Relaxed structures from a DFT study of Sc on C's site in C (Fd-3m)

They can include metastable forms and reference structures, such as a clean host or a free molecule. Learned potentials proposed many of the starting structures, and made any amorphous part.

A periodic cell (C279Sc, charge +2, atomic moments summing to 0.8 μB), relaxed in r2SCAN:
280
Lattice="0 -7.1195 10.6792 -7.1195 -10.6792 0 10.6792 0 -7.1195" pbc="T T T"
Sc 3.528 -10.235 -6.673
C 9.31 -1.402 -6.719
C 4.898 -7.542 -5.775
C 6.675 -5.779 -5.782
C 8.451 -4.009 -5.787
C 8.441 -0.43 -5.8
C 2.908 -9.02 -5.46
C 5.788 -6.663 -4.887
C 7.563 -4.893 -4.892
C 5.785 -3.113 -4.893
C 9.342 -3.116 -4.898
C 7.567 -1.335 -4.894
C 2.19 -10.188 -4.827
C 4.019 -8.376 -4.815
C 3.12 -11.109 -3.988
C 1.283 -9.313 -3.95
C 4.898 -9.335 -3.982
C 6.675 -7.561 -4.001
C 4.895 -5.771 -3.996
C 6.676 -4.001 -4.003
C 4.895 -2.224 -4.006
C 8.458 -2.221 -4.007
C 6.672 -0.44 -4.004
C 3.103 -7.496 -3.935
C 2.221 -12.01 -3.112
C 0.423 -10.231 -3.092
C 4.004 -10.224 -3.101
C 2.211 -8.43 -3.077
C 5.786 -8.448 -3.105
C 0.435 -6.668 -3.108
C 7.563 -6.672 -3.114
C 4.006 -6.64 -3.08
C 2.224 -4.887 -3.108
C 5.786 -4.888 -3.111
C 4.007 -3.113 -3.114
C 7.566 -3.112 -3.115
C 5.786 -1.337 -3.116
C 3.114 -12.903 -2.223
C -2.221 -11.124 -2.227
C 1.33 -11.121 -2.217
C 4.892 -11.123 -2.219
C -0.459 -9.339 -2.211
C 3.108 -9.337 -2.21
C 1.322 -7.551 -2.203
C 4.891 -7.556 -2.214
C -0.452 -5.785 -2.223
C 3.113 -5.766 -2.205
C 6.674 -5.782 -2.224
C 1.335 -4.011 -2.228
C 4.896 -4.001 -2.221
C 8.455 -4.003 -2.226
C 3.118 -2.226 -2.227
C 6.677 -2.224 -2.225
C 2.222 -13.794 -1.335
C 0.443 -12.014 -1.331
C 4 -12.013 -1.334
C -1.34 -10.234 -1.329
C 2.218 -10.232 -1.327
C 5.779 -10.233 -1.334
C -3.113 -8.454 -1.334
C 7.557 -8.456 -1.343
C 0.435 -8.45 -1.323
C 3.999 -8.449 -1.328
C -1.34 -6.674 -1.333
C 2.22 -6.665 -1.322
C 5.78 -6.671 -1.334
C 0.442 -4.898 -1.336
C 4.005 -4.887 -1.325
C 7.563 -4.893 -1.337
C 2.23 -3.122 -1.338
C 5.787 -3.114 -1.335
C 4.01 -1.337 -1.337
C 6.662 -7.569 -0.455
C 8.451 -5.788 -0.452
C -0.449 -4.015 -0.45
C 1.341 -2.245 -0.452
C 3.115 -14.686 -0.447
C 1.334 -12.905 -0.443
C 4.891 -12.904 -0.447
C -3.991 -11.127 -0.447
C -0.446 -11.124 -0.442
C 3.11 -11.125 -0.442
C -2.224 -9.343 -0.44
C 1.329 -9.342 -0.438
C 4.886 -9.345 -0.445
C -0.45 -7.561 -0.438
C 3.11 -7.561 -0.438
C -3.986 -7.545 -0.441
C -2.226 -5.782 -0.444
C 1.331 -5.782 -0.438
C 4.894 -5.783 -0.441
C 3.119 -4.005 -0.44
C 6.676 -4.006 -0.444
C 4.9 -2.227 -0.444
C 0.445 -13.796 0.446
C 4 -13.792 0.441
C -1.334 -12.015 0.446
C 2.22 -12.015 0.447
C 5.777 -12.016 0.443
C -3.113 -10.234 0.448
C 0.441 -10.233 0.449
C 3.997 -10.235 0.445
C -1.337 -8.452 0.45
C 2.219 -8.453 0.449
C 5.772 -8.457 0.439
C -4.875 -8.442 0.446
C -3.109 -6.666 0.448
C 0.441 -6.673 0.45
C 4.001 -6.673 0.447
C 7.545 -6.678 0.424
C -1.337 -4.897 0.444
C 2.224 -4.895 0.447
C 5.787 -4.896 0.447
C 9.341 -4.899 0.442
C 0.448 -3.126 0.436
C 4.014 -3.122 0.447
C 2.246 -1.347 0.446
C 1.338 -14.688 1.338
C -3.982 -12.923 1.336
C -0.444 -12.906 1.336
C 3.112 -12.905 1.337
C -2.221 -11.125 1.337
C 1.331 -11.125 1.336
C 4.886 -11.128 1.333
C 6.654 -9.356 1.323
C -3.993 -9.341 1.341
C -0.447 -9.343 1.338
C 3.11 -9.344 1.335
C -2.223 -7.56 1.339
C 1.332 -7.563 1.338
C 4.888 -7.566 1.333
C 8.405 -7.596 1.283
C -0.447 -5.784 1.338
C 3.113 -5.784 1.336
C 6.673 -5.791 1.333
C 10.24 -5.801 1.318
C 1.336 -4.009 1.336
C 4.9 -4.01 1.336
C -0.439 -2.24 1.32
C -5.647 -11.211 1.423
C 4.015 -15.575 2.224
C -1.335 -13.797 2.224
C 2.22 -13.793 2.228
C -6.664 -12.015 2.226
C -3.11 -12.015 2.227
C 0.441 -12.013 2.225
C 3.999 -12.015 2.226
C -4.876 -10.234 2.239
C -1.336 -10.234 2.227
C 2.221 -10.234 2.224
C 5.772 -10.242 2.221
C -3.112 -8.451 2.229
C 0.443 -8.454 2.226
C 3.999 -8.456 2.224
C 7.534 -8.472 2.208
C -1.335 -6.673 2.228
C 2.223 -6.674 2.225
C 5.777 -6.677 2.222
C 9.311 -6.721 2.158
C 0.444 -4.896 2.225
C 4.003 -4.896 2.224
C 7.567 -4.897 2.223
C 2.226 -3.119 2.224
C 1.323 -16.481 3.129
C -0.448 -14.686 3.117
C 3.118 -14.67 3.13
C -5.78 -12.915 3.127
C -2.223 -12.907 3.116
C 1.329 -12.9 3.117
C 4.89 -12.902 3.116
C -3.984 -11.122 3.136
C -0.447 -11.124 3.115
C 3.11 -11.123 3.113
C 6.659 -11.136 3.11
C 8.403 -9.397 3.084
C -2.222 -9.343 3.118
C 1.333 -9.344 3.113
C 4.888 -9.347 3.111
C -0.445 -7.563 3.115
C 3.111 -7.565 3.113
C 6.66 -7.571 3.108
C -2.226 -5.783 3.116
C 1.334 -5.785 3.115
C 4.89 -5.787 3.114
C -0.444 -4.005 3.113
C 3.115 -4.008 3.116
C -1.343 -15.573 4.003
C 2.191 -15.508 4.049
C -3.119 -13.794 4.003
C 0.421 -13.776 4.004
C 4.004 -13.783 4.014
C -4.896 -12.012 4.009
C -1.342 -12.013 4.004
C 2.22 -12.01 4.005
C 5.778 -12.016 4.006
C 7.543 -10.255 4.002
C -3.11 -10.233 4.012
C 0.442 -10.234 4.002
C 4.001 -10.235 4.002
C -1.335 -8.454 4.003
C 2.223 -8.456 4.002
C 5.777 -8.457 4.003
C 0.444 -6.675 4.003
C 4.001 -6.676 4.003
C 7.547 -6.675 4.003
C -1.336 -4.894 4.003
C 2.223 -4.897 4.004
C 0.442 -3.119 4.008
C -0.458 -16.459 4.898
C -2.23 -14.685 4.894
C 1.285 -14.633 4.924
C -4.006 -12.907 4.896
C -0.458 -12.899 4.893
C 3.11 -12.891 4.902
C -2.226 -11.126 4.894
C 1.331 -11.123 4.892
C 4.893 -11.12 4.895
C -4.007 -9.344 4.896
C -0.448 -9.348 4.89
C 3.114 -9.346 4.891
C 6.67 -9.344 4.89
C -2.228 -7.565 4.891
C 1.335 -7.567 4.89
C 4.891 -7.565 4.893
C -0.446 -5.785 4.891
C 3.113 -5.787 4.893
C 1.334 -4.008 4.895
C -3.119 -15.576 5.782
C 0.415 -15.558 5.8
C -4.9 -13.795 5.784
C -1.349 -13.791 5.784
C 2.212 -13.76 5.808
C -3.121 -12.016 5.783
C 0.436 -12.015 5.779
C 4.004 -12.006 5.789
C -1.339 -10.243 5.775
C 2.225 -10.236 5.779
C 0.444 -8.459 5.775
C 4.004 -8.457 5.781
C -1.338 -6.677 5.778
C 2.224 -6.678 5.78
C 5.78 -6.674 5.783
C 0.442 -4.898 5.782
C -2.224 -16.463 6.671
C -4.007 -14.686 6.672
C -0.464 -14.674 6.684
C -2.234 -12.907 6.673
C 1.324 -12.888 6.686
C -4.013 -11.128 6.671
C -0.451 -11.14 6.657
C 3.115 -11.12 6.676
C -2.237 -9.357 6.654
C 1.335 -9.352 6.661
C -0.449 -7.573 6.659
C 3.118 -7.567 6.667
C 1.335 -5.788 6.667
C 0.446 -10.266 7.532
C -1.348 -8.479 7.528
C -3.107 -17.356 7.555
C -4.896 -15.579 7.559
C -1.346 -15.571 7.57
C -3.124 -13.797 7.564
C -1.343 -12.024 7.556
C -3.125 -10.242 7.556
C 2.23 -8.461 7.553
C 0.447 -6.686 7.551
C -3.985 -16.467 8.434
C -5.783 -14.676 8.443
C -2.238 -11.143 8.441
C -0.457 -9.413 8.384
C 1.34 -7.574 8.431
C -2.229 -14.681 8.457
C -4.012 -12.907 8.452
C -4.875 -17.354 9.332
C -4.898 -13.793 9.347
C -3.124 -12.023 9.341
C -1.348 -10.27 9.32
C 0.46 -8.533 9.266
C -0.652 -7.889 9.911
C -5.65 -16.38 10.151

A periodic cell (C279Sc, charge -1), relaxed in r2SCAN:
280
Lattice="0 -7.1195 10.6792 -7.1195 -10.6792 0 10.6792 0 -7.1195" pbc="T T T"
Sc 3.795 -10.025 -6.885
C 9.295 -1.401 -6.7
C 4.894 -7.559 -5.783
C 6.677 -5.78 -5.783
C 8.449 -4.009 -5.784
C 8.449 -0.447 -5.785
C 2.907 -9.138 -5.504
C 5.784 -6.672 -4.893
C 7.564 -4.894 -4.892
C 5.781 -3.115 -4.893
C 9.343 -3.117 -4.895
C 7.563 -1.336 -4.894
C 2.174 -10.209 -4.829
C 3.978 -8.404 -4.83
C 3.107 -11.119 -3.996
C 1.285 -9.349 -3.952
C 4.888 -9.336 -3.997
C 6.672 -7.563 -4.005
C 3.118 -7.514 -3.953
C 4.894 -5.776 -3.998
C 6.675 -4.002 -4.003
C 4.893 -2.226 -4.003
C 8.454 -2.224 -4.004
C 6.67 -0.446 -4
C 2.222 -12.013 -3.11
C 0.417 -10.231 -3.085
C 3.999 -10.228 -3.112
C 5.779 -8.451 -3.113
C 2.212 -8.442 -3.09
C 0.443 -6.67 -3.112
C 7.563 -6.674 -3.115
C 3.999 -6.644 -3.086
C 2.224 -4.889 -3.109
C 5.786 -4.89 -3.113
C 4.004 -3.112 -3.112
C 7.566 -3.114 -3.114
C 5.785 -1.337 -3.114
C 3.112 -12.905 -2.223
C -2.219 -11.124 -2.229
C 1.327 -11.124 -2.215
C 4.89 -11.119 -2.229
C -0.459 -9.343 -2.209
C 3.108 -9.339 -2.217
C 1.329 -7.557 -2.212
C 4.889 -7.556 -2.22
C -0.444 -5.782 -2.227
C 3.115 -5.767 -2.207
C 6.673 -5.783 -2.224
C 1.335 -4.006 -2.229
C 4.896 -4.001 -2.221
C 8.454 -4.005 -2.225
C 3.115 -2.223 -2.224
C 6.677 -2.225 -2.223
C 2.225 -13.797 -1.334
C 0.445 -12.016 -1.329
C 4.003 -12.008 -1.342
C -1.339 -10.232 -1.327
C 2.22 -10.233 -1.33
C 5.78 -10.231 -1.339
C 4 -8.451 -1.331
C 7.559 -8.456 -1.342
C -3.092 -8.442 -1.345
C 0.439 -8.45 -1.326
C -1.329 -6.667 -1.336
C 2.222 -6.667 -1.325
C 5.779 -6.674 -1.337
C 0.446 -4.894 -1.336
C 4.004 -4.884 -1.324
C 7.567 -4.896 -1.335
C 2.224 -3.114 -1.334
C 5.788 -3.114 -1.332
C 4.009 -1.332 -1.335
C 4.894 -12.893 -0.46
C -3.996 -11.118 -0.451
C 6.662 -7.565 -0.456
C 1.332 -2.23 -0.451
C 3.118 -14.685 -0.446
C 1.335 -12.908 -0.441
C -0.446 -11.124 -0.441
C 3.111 -11.124 -0.445
C -2.222 -9.339 -0.443
C 1.332 -9.342 -0.44
C 4.889 -9.343 -0.447
C -0.445 -7.559 -0.441
C 3.112 -7.56 -0.441
C -3.954 -7.515 -0.441
C -2.21 -5.769 -0.445
C 1.334 -5.78 -0.44
C 4.894 -5.782 -0.442
C 8.455 -5.789 -0.447
C -0.444 -4.005 -0.448
C 3.117 -4 -0.44
C 6.678 -4.007 -0.443
C 4.899 -2.224 -0.445
C 0.449 -13.8 0.45
C 4.011 -13.776 0.424
C -1.333 -12.014 0.447
C 2.224 -12.015 0.447
C 5.783 -12.01 0.437
C -3.112 -10.23 0.445
C 0.444 -10.233 0.448
C 4 -10.234 0.443
C 2.223 -8.453 0.447
C 5.777 -8.457 0.44
C -4.83 -8.405 0.42
C -1.333 -8.45 0.448
C 0.445 -6.671 0.449
C 4.003 -6.673 0.447
C 7.546 -6.683 0.425
C -3.087 -6.646 0.442
C -1.328 -4.888 0.444
C 2.224 -4.891 0.448
C 5.788 -4.898 0.448
C 0.444 -3.115 0.442
C 4.014 -3.119 0.448
C 9.352 -4.904 0.45
C 2.231 -1.338 0.452
C 1.343 -14.694 1.341
C -3.992 -12.914 1.326
C -0.442 -12.907 1.336
C 3.116 -12.905 1.333
C -2.224 -11.122 1.335
C 1.334 -11.124 1.335
C 4.889 -11.125 1.331
C 6.662 -9.351 1.328
C -3.997 -9.336 1.331
C -0.445 -9.342 1.336
C 3.112 -9.344 1.335
C -2.218 -7.556 1.336
C 1.335 -7.563 1.337
C 4.891 -7.566 1.334
C 8.417 -7.577 1.295
C -0.443 -5.781 1.337
C 3.114 -5.783 1.336
C 6.675 -5.791 1.334
C 10.253 -5.804 1.33
C 1.334 -4.002 1.335
C 4.9 -4.009 1.334
C -0.451 -2.232 1.331
C -5.705 -11.203 1.416
C 4.068 -15.534 2.181
C -1.333 -13.797 2.224
C 2.231 -13.803 2.23
C -6.669 -12.019 2.231
C -3.114 -12.012 2.223
C 0.447 -12.015 2.224
C 4.003 -12.015 2.223
C -4.89 -10.239 2.23
C -1.335 -10.232 2.224
C 2.224 -10.235 2.224
C 5.775 -10.241 2.221
C -3.112 -8.451 2.224
C 0.445 -8.453 2.225
C 4.002 -8.456 2.224
C 7.543 -8.473 2.217
C -1.332 -6.672 2.227
C 2.225 -6.673 2.225
C 5.783 -6.678 2.224
C 9.303 -6.74 2.181
C 0.446 -4.893 2.225
C 4.006 -4.895 2.225
C 7.572 -4.904 2.23
C 2.224 -3.114 2.224
C 1.332 -16.484 3.13
C -0.445 -14.685 3.115
C 3.131 -14.683 3.131
C -5.796 -12.915 3.127
C -2.225 -12.902 3.111
C 1.334 -12.905 3.116
C 4.894 -12.903 3.113
C -3.994 -11.112 3.125
C -0.446 -11.123 3.112
C 3.113 -11.125 3.113
C 6.658 -11.139 3.113
C 8.404 -9.397 3.118
C -2.224 -9.341 3.115
C 1.335 -9.344 3.113
C 4.89 -9.348 3.112
C -0.443 -7.563 3.116
C 3.114 -7.565 3.113
C 6.668 -7.573 3.112
C -2.225 -5.784 3.117
C 1.336 -5.783 3.114
C 4.895 -5.786 3.112
C -0.447 -4.007 3.116
C 3.114 -4.004 3.112
C -1.335 -15.575 4.002
C -3.116 -13.791 3.999
C 0.426 -13.778 4.007
C 4.008 -13.791 4.011
C -4.897 -12.011 4.003
C -1.341 -12.009 4.002
C 2.224 -12.014 4.004
C 5.777 -12.02 4.004
C 7.535 -10.263 4.001
C -3.111 -10.232 4.01
C 0.445 -10.235 4.001
C 4.003 -10.236 4.003
C -1.334 -8.454 4.003
C 2.226 -8.455 4.002
C 5.78 -8.46 4.003
C 0.447 -6.674 4.004
C 4.006 -6.676 4.002
C 7.561 -6.683 4.008
C -1.335 -4.896 4.005
C 2.226 -4.895 4.003
C 0.445 -3.123 4.012
C 2.183 -15.535 4.067
C -0.447 -16.465 4.894
C -2.225 -14.682 4.887
C 1.298 -14.648 4.904
C -4.007 -12.9 4.889
C -0.457 -12.897 4.888
C 3.113 -12.898 4.9
C -2.226 -11.121 4.892
C 1.334 -11.124 4.891
C 4.892 -11.125 4.895
C 6.667 -9.351 4.895
C -4.008 -9.341 4.893
C -0.445 -9.346 4.89
C 3.115 -9.346 4.891
C -2.226 -7.565 4.892
C 1.337 -7.566 4.891
C 4.895 -7.567 4.891
C -0.445 -5.786 4.894
C 3.117 -5.785 4.889
C 1.334 -4.009 4.896
C -3.109 -15.573 5.774
C 0.426 -15.569 5.798
C -4.893 -13.79 5.777
C -1.341 -13.792 5.781
C 2.218 -13.775 5.8
C -3.117 -12.012 5.78
C 0.44 -12.017 5.776
C 4.003 -12.01 5.788
C -1.336 -10.239 5.777
C 2.226 -10.235 5.78
C 0.447 -8.458 5.778
C 4.005 -8.457 5.78
C -1.334 -6.678 5.781
C 2.229 -6.677 5.779
C 5.79 -6.675 5.777
C 0.448 -4.899 5.784
C -2.21 -16.464 6.658
C -3.999 -14.68 6.661
C -0.452 -14.679 6.677
C -2.228 -12.904 6.668
C 1.331 -12.895 6.678
C -4.009 -11.122 6.668
C -0.445 -11.138 6.657
C 3.114 -11.121 6.677
C -2.23 -9.349 6.662
C 1.336 -9.35 6.666
C -0.445 -7.571 6.665
C 3.122 -7.566 6.666
C 1.342 -5.786 6.667
C -3.086 -17.351 7.535
C -4.878 -15.569 7.542
C 0.442 -10.261 7.535
C -1.34 -8.471 7.541
C -1.334 -15.57 7.564
C -3.113 -13.792 7.559
C -1.337 -12.019 7.556
C -3.119 -10.238 7.557
C 2.227 -8.455 7.561
C 0.453 -6.683 7.557
C -3.952 -16.468 8.404
C -5.774 -14.648 8.415
C -4.002 -12.897 8.447
C -2.229 -11.132 8.446
C -0.44 -9.395 8.404
C 1.337 -7.566 8.448
C -2.216 -14.677 8.45
C -4.828 -17.328 9.294
C -4.881 -13.776 9.336
C -3.116 -12.014 9.338
C -1.345 -10.256 9.331
C 0.421 -8.519 9.294
C -5.503 -16.256 10.026
C -0.652 -7.846 10.027

A periodic cell (C127Sc, charge +1), relaxed in r2SCAN:
128
Lattice="7.1195 -7.1195 0 7.1195 0 7.1195 0 -7.1195 7.1195" pbc="T T T"
C 4.85 -3.956 1.348
C 3.157 -2.259 1.334
C 1.582 -0.696 1.474
C 6.332 -5.492 1.602
C 7.583 -8.478 2.218
C 3.979 -4.881 2.236
C 2.233 -3.123 2.225
C 5.721 -6.653 2.263
C 6.68 -7.551 3.111
C 8.439 -5.795 3.118
C 3.11 -4 3.123
C 1.352 -2.242 3.137
C 4.9 -2.21 3.129
C 3.152 -0.452 3.15
C 4.852 -5.769 3.159
C 6.654 -3.952 3.167
C 7.563 -10.234 4.003
C 5.788 -8.456 3.996
C 9.353 -8.455 4.017
C 4.005 -6.677 4.004
C 7.56 -6.675 4.01
C 2.229 -4.895 4.001
C 5.772 -4.88 4.031
C 4.006 -3.108 4.012
C 6.681 -9.344 4.89
C 4.905 -7.565 4.888
C 8.457 -7.565 4.899
C 3.15 -5.79 4.866
C 6.674 -5.781 4.902
C 10.234 -5.786 4.891
C 1.344 -3.984 4.88
C 4.898 -3.993 4.911
C 8.456 -4.006 4.891
C 3.122 -2.22 4.904
C 6.685 -2.221 4.898
C 4.892 -0.435 4.896
C 2.276 -6.681 5.732
C 7.579 -12.016 5.763
C 5.788 -10.237 5.778
C 9.349 -10.225 5.786
C 4.02 -8.461 5.773
C 7.564 -8.453 5.784
C 11.126 -8.45 5.79
C 5.789 -6.676 5.784
C 9.343 -6.673 5.785
C 4.016 -4.891 5.783
C 7.566 -4.893 5.785
C 5.788 -3.106 5.792
C 1.531 -5.672 6.464
C 6.614 -0.516 6.605
C 6.678 -11.121 6.679
C 4.905 -9.347 6.67
C 8.456 -9.34 6.674
C 3.144 -7.574 6.659
C 6.68 -7.562 6.675
C 10.233 -7.563 6.675
C 4.905 -5.784 6.672
C 8.456 -5.784 6.673
C 12.002 -5.782 6.675
C 3.142 -3.978 6.672
C 6.68 -4.003 6.675
C 10.235 -4.006 6.67
C 4.889 -2.227 6.684
C 8.466 -2.235 6.667
C 9.38 -12.001 7.527
C 2.286 -8.513 7.547
C 5.719 -11.962 7.571
C 4.006 -10.233 7.557
C 7.559 -10.228 7.562
C 11.13 -10.228 7.564
C 5.789 -8.453 7.561
C 9.342 -8.452 7.565
C 12.897 -8.46 7.553
C 4.019 -6.683 7.556
C 7.567 -6.672 7.565
C 11.115 -6.67 7.565
C 5.79 -4.894 7.563
C 9.342 -4.894 7.563
C 7.571 -3.117 7.56
Sc 7.644 -13.575 7.876
C 8.439 -11.119 8.443
C 3.134 -5.797 8.441
C 6.679 -2.229 8.444
C 6.675 -9.335 8.457
C 10.233 -9.346 8.451
C 4.907 -7.566 8.454
C 8.456 -7.564 8.454
C 12.001 -7.56 8.452
C 6.678 -5.784 8.454
C 10.227 -5.781 8.457
C 4.9 -4.006 8.451
C 8.457 -4.006 8.454
C 11.129 -12.018 9.34
C 9.341 -10.239 9.341
C 12.908 -10.236 9.34
C 7.566 -8.451 9.345
C 11.119 -8.456 9.342
C 5.791 -6.675 9.345
C 9.342 -6.674 9.344
C 7.567 -4.895 9.343
C 9.396 -13.835 9.364
C 7.511 -11.954 9.396
C 5.773 -10.206 9.357
C 4.022 -8.458 9.35
C 10.235 -11.13 10.226
C 8.456 -9.345 10.232
C 12.018 -9.346 10.226
C 6.68 -7.562 10.237
C 10.235 -7.566 10.231
C 4.902 -5.786 10.234
C 8.457 -5.784 10.233
C 6.678 -4.006 10.232
C 11.135 -13.793 11.133
C 9.342 -12.016 11.116
C 12.909 -12.016 11.123
C 7.564 -10.219 11.139
C 11.126 -10.237 11.118
C 9.346 -8.458 11.117
C 5.79 -8.446 11.133
C 7.57 -6.676 11.123
C 12.018 -11.128 12.009
C 10.24 -9.349 12.006
C 8.465 -7.569 12.006
C 6.679 -5.791 12.011
C 12.9 -13.803 12.9
C 11.12 -12.013 12.899
C 9.347 -10.241 12.896
C 7.566 -8.456 12.901

A periodic cell (C127Sc, charge +2, net moment 1 μB), relaxed in HSE06:
128
Lattice="7.1195 -7.1195 0 7.1195 0 7.1195 0 -7.1195 7.1195" pbc="T T T"
C 4.864 -3.95 1.379
C 3.131 -2.221 1.353
C 1.449 -0.498 1.421
C 6.495 -5.448 1.684
C 2.228 -3.101 2.246
C 7.592 -8.449 2.255
C 5.777 -6.621 2.313
C 3.991 -4.871 2.26
C 3.11 -3.986 3.141
C 1.339 -2.221 3.147
C 4.889 -2.205 3.131
C 3.131 -0.427 3.147
C 6.698 -7.542 3.154
C 4.866 -5.75 3.179
C 8.48 -5.769 3.16
C 6.665 -3.946 3.187
C 7.57 -10.222 4.028
C 5.798 -8.439 4.032
C 9.347 -8.44 4.027
C 4.007 -6.667 4.037
C 7.58 -6.656 4.04
C 2.229 -4.883 4.026
C 4.005 -3.103 4.029
C 5.783 -4.874 4.055
C 6.689 -9.33 4.921
C 4.908 -7.552 4.922
C 8.467 -7.551 4.924
C 3.137 -5.768 4.905
C 6.686 -5.771 4.928
C 10.252 -5.775 4.924
C 1.348 -3.977 4.903
C 4.892 -3.998 4.924
C 8.473 -3.997 4.923
C 6.665 -2.26 4.872
C 3.11 -2.214 4.911
C 4.864 -0.453 4.876
C 7.575 -11.995 5.801
C 5.795 -10.219 5.811
C 9.349 -10.219 5.809
C 11.111 -8.453 5.797
C 4.02 -8.443 5.808
C 7.574 -8.439 5.811
C 2.25 -6.678 5.802
C 5.795 -6.663 5.812
C 9.354 -6.661 5.81
C 4.012 -4.888 5.814
C 7.577 -4.885 5.811
C 5.783 -3.129 5.801
C 6.497 -0.758 6.375
C 1.523 -5.626 6.553
C 6.692 -11.095 6.713
C 4.907 -9.33 6.701
C 8.466 -9.327 6.7
C 3.135 -7.56 6.703
C 6.687 -7.551 6.701
C 10.239 -7.555 6.695
C 4.908 -5.776 6.702
C 8.467 -5.774 6.7
C 12.021 -5.786 6.713
C 3.136 -3.979 6.694
C 6.686 -4.003 6.697
C 10.252 -3.998 6.701
C 4.866 -2.253 6.676
C 8.481 -2.235 6.695
C 12.896 -8.507 7.547
Sc 7.114 -13.764 7.572
C 9.37 -11.996 7.604
C 5.768 -11.938 7.631
C 4.007 -10.215 7.588
C 7.579 -10.21 7.596
C 11.127 -10.231 7.593
C 2.254 -8.457 7.595
C 5.794 -8.439 7.589
C 9.355 -8.44 7.589
C 4.017 -6.664 7.59
C 7.575 -6.663 7.589
C 11.126 -6.662 7.587
C 5.795 -4.886 7.589
C 9.355 -4.885 7.588
C 7.58 -3.114 7.582
C 8.472 -11.09 8.488
C 6.684 -9.323 8.482
C 10.252 -9.326 8.476
C 4.906 -7.552 8.478
C 8.467 -7.551 8.477
C 12.028 -7.534 8.46
C 3.135 -5.778 8.486
C 6.687 -5.774 8.477
C 10.239 -5.77 8.481
C 4.909 -3.997 8.478
C 8.467 -3.997 8.477
C 6.698 -2.228 8.469
C 9.372 -13.79 9.382
C 11.139 -12.002 9.369
C 7.608 -11.936 9.439
C 5.781 -10.197 9.378
C 9.368 -10.213 9.372
C 12.917 -10.225 9.365
C 4.007 -8.438 9.363
C 7.577 -8.44 9.367
C 11.15 -8.441 9.366
C 5.794 -6.663 9.364
C 9.355 -6.664 9.366
C 7.574 -4.885 9.365
C 6.684 -7.556 10.249
C 10.255 -11.112 10.262
C 8.472 -9.329 10.255
C 12.038 -9.33 10.257
C 10.253 -7.551 10.252
C 4.907 -5.775 10.255
C 8.466 -5.774 10.252
C 6.689 -3.995 10.255
C 11.126 -13.782 11.141
C 12.915 -12.005 11.144
C 7.59 -10.223 11.149
C 11.144 -10.222 11.148
C 5.782 -8.452 11.123
C 9.368 -8.446 11.139
C 7.58 -6.671 11.136
C 9.366 -12.001 11.158
C 12.035 -11.115 12.041
C 10.255 -9.336 12.037
C 8.473 -7.562 12.016
C 6.692 -5.788 12.02
C 12.889 -13.825 12.865
C 11.145 -12.004 12.93
C 9.366 -10.233 12.926
C 7.609 -8.513 12.863

A periodic cell (C127Sc, charge +1), relaxed in HSE06:
128
Lattice="7.1195 -7.1195 0 7.1195 0 7.1195 0 -7.1195 7.1195" pbc="T T T"
C 4.859 -3.946 1.348
C 3.123 -2.215 1.323
C 1.438 -0.506 1.404
C 6.486 -5.442 1.654
C 7.59 -8.448 2.231
C 3.987 -4.866 2.231
C 2.222 -3.097 2.219
C 5.768 -6.617 2.281
C 6.691 -7.538 3.124
C 8.472 -5.764 3.128
C 3.103 -3.984 3.113
C 1.331 -2.219 3.121
C 4.883 -2.201 3.103
C 3.122 -0.421 3.116
C 4.86 -5.749 3.151
C 6.663 -3.942 3.155
C 7.568 -10.217 4
C 5.791 -8.434 4.003
C 9.341 -8.436 3.999
C 4.001 -6.657 4.008
C 7.573 -6.65 4.01
C 2.222 -4.878 4
C 5.777 -4.868 4.024
C 3.998 -3.098 3.999
C 6.663 -2.253 4.844
C 4.859 -0.446 4.848
C 6.684 -9.325 4.892
C 4.901 -7.546 4.893
C 8.46 -7.546 4.894
C 3.124 -5.774 4.882
C 6.678 -5.766 4.899
C 10.247 -5.77 4.895
C 1.331 -3.977 4.879
C 4.884 -3.994 4.897
C 8.467 -3.992 4.894
C 3.103 -2.211 4.886
C 7.591 -11.986 5.77
C 5.791 -10.214 5.783
C 9.342 -10.217 5.781
C 4.011 -8.436 5.781
C 7.568 -8.434 5.783
C 11.106 -8.448 5.768
C 5.787 -6.657 5.784
C 9.348 -6.656 5.781
C 2.243 -6.649 5.771
C 4.001 -4.882 5.784
C 7.57 -4.88 5.782
C 5.777 -3.122 5.77
C 6.485 -0.754 6.346
C 1.444 -5.688 6.594
C 6.691 -11.093 6.679
C 4.901 -9.324 6.671
C 8.46 -9.323 6.671
C 3.122 -7.548 6.669
C 6.679 -7.546 6.671
C 10.233 -7.55 6.667
C 4.897 -5.769 6.672
C 8.46 -5.769 6.671
C 12.02 -5.783 6.686
C 3.124 -3.979 6.676
C 6.678 -3.997 6.668
C 10.246 -3.993 6.672
C 4.86 -2.249 6.651
C 8.472 -2.227 6.666
C 12.887 -8.499 7.52
Sc 7.101 -13.771 7.553
C 9.364 -11.986 7.552
C 5.766 -11.934 7.601
C 4.001 -10.208 7.56
C 7.573 -10.207 7.567
C 11.121 -10.225 7.559
C 2.243 -8.447 7.567
C 5.787 -8.433 7.56
C 9.348 -8.436 7.56
C 4.006 -6.657 7.56
C 7.568 -6.657 7.56
C 11.12 -6.657 7.559
C 5.787 -4.882 7.559
C 9.348 -4.879 7.559
C 7.572 -3.108 7.553
C 10.247 -9.322 8.447
C 4.897 -7.545 8.448
C 8.46 -7.546 8.449
C 12.021 -7.532 8.433
C 3.122 -5.766 8.45
C 6.679 -5.769 8.448
C 4.901 -3.99 8.448
C 8.46 -3.992 8.448
C 6.691 -2.222 8.441
C 8.473 -11.088 8.453
C 6.678 -9.318 8.451
C 10.234 -5.765 8.452
C 9.361 -13.785 9.347
C 11.13 -11.998 9.338
C 5.777 -10.192 9.349
C 9.36 -10.208 9.341
C 12.91 -10.22 9.336
C 4.001 -8.432 9.334
C 7.57 -8.435 9.337
C 11.142 -8.435 9.337
C 5.787 -6.658 9.336
C 9.349 -6.658 9.338
C 7.568 -4.881 9.337
C 7.601 -11.932 9.404
C 10.248 -11.105 10.231
C 8.467 -9.323 10.226
C 12.03 -9.325 10.228
C 6.678 -7.549 10.22
C 10.247 -7.545 10.224
C 4.901 -5.768 10.227
C 8.46 -5.769 10.226
C 6.684 -3.99 10.227
C 11.12 -13.777 11.11
C 9.36 -11.995 11.127
C 12.911 -12.001 11.117
C 7.582 -10.217 11.119
C 11.137 -10.217 11.12
C 5.777 -8.447 11.094
C 9.36 -8.439 11.111
C 7.573 -6.664 11.109
C 12.03 -11.11 12.012
C 10.248 -9.329 12.008
C 8.472 -7.55 11.991
C 6.691 -5.777 11.996
C 12.886 -13.819 12.837
C 7.601 -8.502 12.835
C 11.141 -12 12.902
C 9.36 -10.226 12.898
